Relaxed structures: Ge15C

In Ge15C, every Ge atom was replaced by Si or Sn. Each began in the structure of Ge15C, and the atoms and the lattice relaxed within its symmetry.

Si15C (Amm2), held on the lattice of Ge15C, relaxed in PBE (VASP):
{"group": "Amm2", "cell": {"a": 3.986, "b": 15.849, "c": 11.229}, "sites": [["C", "2b", 0.5, 0, 0.8668], ["Si", "2a", 0, 0, 0.4999], ["Si", "2a", 0, 0, 0.9731], ["Si", "2b", 0.5, 0, 0.3731], ["Si", "4d", 0, 0.1181, 0.6369], ["Si", "4d", 0, 0.1234, 0.1144], ["Si", "4d", 0, 0.245, 0.5049], ["Si", "4e", 0.5, 0.1068, 0.7674], ["Si", "4e", 0.5, 0.125, 0.2429], ["Si", "4e", 0.5, 0.2475, 0.8772]]}
